Relaxed structures: Mg5Zn3O8

One point defect at a time was put into Mg5Zn3O8: O vacancy (site 1 of 8); Mg vacancy (site 2 of 5). The perfect cell has 48 atoms. Its lattice was held, and the atoms relaxed.

Mg5Zn3O8 (P3m1), relaxed in r2SCAN (VASP):
{"group": "P3m1", "cell": {"a": 3.47, "c": 17.022}, "sites": [["Mg", "1b", "1/3", "2/3", 0.3144], ["Mg", "1b", "1/3", "2/3", 0.5609], ["Mg", "1b", "1/3", "2/3", 0.8104], ["Mg", "1c", "2/3", "1/3", 0.1904], ["Mg", "1c", "2/3", "1/3", 0.4367], ["O", "1b", "1/3", "2/3", 0.1918], ["O", "1b", "1/3", "2/3", 0.4371], ["O", "1b", "1/3", "2/3", 0.6853], ["O", "1b", "1/3", "2/3", 0.9359], ["O", "1c", "2/3", "1/3", 0.066], ["O", "1c", "2/3", "1/3", 0.3141], ["O", "1c", "2/3", "1/3", 0.5591], ["O", "1c", "2/3", "1/3", 0.8107], ["Zn", "1b", "1/3", "2/3", 0.0648], ["Zn", "1c", "2/3", "1/3", 0.685], ["Zn", "1c", "2/3", "1/3", 0.9374]]}

Mg5Zn3O8 (P3m1), relaxed in PBEsol (VASP):
{"group": "P3m1", "cell": {"a": 3.477, "c": 17.05}, "sites": [["Mg", "1b", "1/3", "2/3", 0.314], ["Mg", "1b", "1/3", "2/3", 0.5615], ["Mg", "1b", "1/3", "2/3", 0.8108], ["Mg", "1c", "2/3", "1/3", 0.1896], ["Mg", "1c", "2/3", "1/3", 0.4368], ["O", "1b", "1/3", "2/3", 0.1911], ["O", "1b", "1/3", "2/3", 0.4372], ["O", "1b", "1/3", "2/3", 0.6857], ["O", "1b", "1/3", "2/3", 0.9363], ["O", "1c", "2/3", "1/3", 0.0653], ["O", "1c", "2/3", "1/3", 0.3137], ["O", "1c", "2/3", "1/3", 0.5596], ["O", "1c", "2/3", "1/3", 0.8111], ["Zn", "1b", "1/3", "2/3", 0.0644], ["Zn", "1c", "2/3", "1/3", 0.6853], ["Zn", "1c", "2/3", "1/3", 0.9376]]}

A neutral O vacancy (site 1 of 8) in Mg5Zn3O8 (P3m1), 48-atom cell, relaxed in r2SCAN (VASP):
{"group": "P31m", "cell": {"a": 6.011, "c": 17.022}, "sites": [["Mg", "1a", 0, 0, 0.1959], ["Mg", "1a", 0, 0, 0.437], ["Mg", "2b", "1/3", "2/3", 0.1864], ["Mg", "2b", "1/3", "2/3", 0.4368], ["Mg", "3c", 0, 0.6646, 0.3141], ["Mg", "3c", 0, 0.6666, 0.5614], ["Mg", "3c", 0, 0.6669, 0.8117], ["O", "1a", 0, 0, 0.3147], ["O", "1a", 0, 0, 0.5587], ["O", "1a", 0, 0, 0.8119], ["O", "2b", "1/3", "2/3", 0.0651], ["O", "2b", "1/3", "2/3", 0.3122], ["O", "2b", "1/3", "2/3", 0.5589], ["O", "2b", "1/3", "2/3", 0.8114], ["O", "3c", 0, 0.6659, 0.4364], ["O", "3c", 0, 0.667, 0.6854], ["O", "3c", 0, 0.6672, 0.9361], ["O", "3c", 0, 0.6717, 0.19], ["Zn", "1a", 0, 0, 0.6862], ["Zn", "1a", 0, 0, 0.9411], ["Zn", "2b", "1/3", "2/3", 0.6861], ["Zn", "2b", "1/3", "2/3", 0.9401], ["Zn", "3c", 0, 0.695, 0.0632]]}

A neutral O vacancy (site 1 of 8) in Mg5Zn3O8 (P3m1), 48-atom cell, relaxed in PBEsol (VASP):
{"group": "P31m", "cell": {"a": 6.022, "c": 17.05}, "sites": [["Mg", "1a", 0, 0, 0.1948], ["Mg", "1a", 0, 0, 0.437], ["Mg", "2b", "1/3", "2/3", 0.1856], ["Mg", "2b", "1/3", "2/3", 0.437], ["Mg", "3c", 0, 0.6646, 0.3138], ["Mg", "3c", 0, 0.6666, 0.562], ["Mg", "3c", 0, 0.6672, 0.8119], ["O", "1a", 0, 0, 0.3142], ["O", "1a", 0, 0, 0.5592], ["O", "1a", 0, 0, 0.8122], ["O", "2b", "1/3", "2/3", 0.0643], ["O", "2b", "1/3", "2/3", 0.3118], ["O", "2b", "1/3", "2/3", 0.5594], ["O", "2b", "1/3", "2/3", 0.8117], ["O", "3c", 0, 0.6659, 0.4365], ["O", "3c", 0, 0.6669, 0.6859], ["O", "3c", 0, 0.6675, 0.9365], ["O", "3c", 0, 0.6716, 0.1892], ["Zn", "1a", 0, 0, 0.6866], ["Zn", "1a", 0, 0, 0.942], ["Zn", "2b", "1/3", "2/3", 0.6865], ["Zn", "2b", "1/3", "2/3", 0.94], ["Zn", "3c", 0, 0.6947, 0.0628]]}

A neutral Mg vacancy (site 2 of 5) in Mg5Zn3O8 (P3m1), 48-atom cell, spin-polarized, relaxed in r2SCAN (VASP):
{"group": "P31m", "cell": {"a": 6.011, "c": 17.022}, "sites": [["Mg", "1a", 0, 0, 0.1891], ["Mg", "2b", "1/3", "2/3", 0.1945], ["Mg", "2b", "1/3", "2/3", 0.436], ["Mg", "3c", 0, 0.6652, 0.8099], ["Mg", "3c", 0, 0.674, 0.5553], ["Mg", "3c", 0, 0.6777, 0.3218], ["O", "1a", 0, 0, 0.0621], ["O", "1a", 0, 0, 0.3057], ["O", "1a", 0, 0, 0.5722], ["O", "1a", 0, 0, 0.807], ["O", "2b", "1/3", "2/3", 0.0608], ["O", "2b", "1/3", "2/3", 0.3132], ["O", "2b", "1/3", "2/3", 0.5646], ["O", "2b", "1/3", "2/3", 0.8088], ["O", "3c", 0, 0.6405, 0.4398], ["O", "3c", 0, 0.6647, 0.1878], ["O", "3c", 0, 0.6667, 0.6875], ["O", "3c", 0, 0.668, 0.9321], ["Zn", "1a", 0, 0, 0.687], ["Zn", "1a", 0, 0, 0.939], ["Zn", "2b", "1/3", "2/3", 0.683], ["Zn", "2b", "1/3", "2/3", 0.9377], ["Zn", "3c", 0, 0.6645, 0.067]]}

A neutral Mg vacancy (site 2 of 5) in Mg5Zn3O8 (P3m1), 48-atom cell, spin-polarized, relaxed in PBEsol (VASP) (doubtful):
{"group": "P31m", "cell": {"a": 6.022, "c": 17.05}, "sites": [["Mg", "1a", 0, 0, 0.1886], ["Mg", "2b", "1/3", "2/3", 0.1941], ["Mg", "2b", "1/3", "2/3", 0.4362], ["Mg", "3c", 0, 0.6656, 0.8101], ["Mg", "3c", 0, 0.6754, 0.5558], ["Mg", "3c", 0, 0.6783, 0.3221], ["O", "1a", 0, 0, 0.0612], ["O", "1a", 0, 0, 0.3052], ["O", "1a", 0, 0, 0.5729], ["O", "1a", 0, 0, 0.8073], ["O", "2b", "1/3", "2/3", 0.0593], ["O", "2b", "1/3", "2/3", 0.3131], ["O", "2b", "1/3", "2/3", 0.5655], ["O", "2b", "1/3", "2/3", 0.8093], ["O", "3c", 0, 0.6397, 0.4402], ["O", "3c", 0, 0.6642, 0.1868], ["O", "3c", 0, 0.665, 0.6882], ["O", "3c", 0, 0.6681, 0.9321], ["Zn", "1a", 0, 0, 0.6871], ["Zn", "1a", 0, 0, 0.9391], ["Zn", "2b", "1/3", "2/3", 0.6833], ["Zn", "2b", "1/3", "2/3", 0.9376], ["Zn", "3c", 0, 0.6647, 0.0664]]}
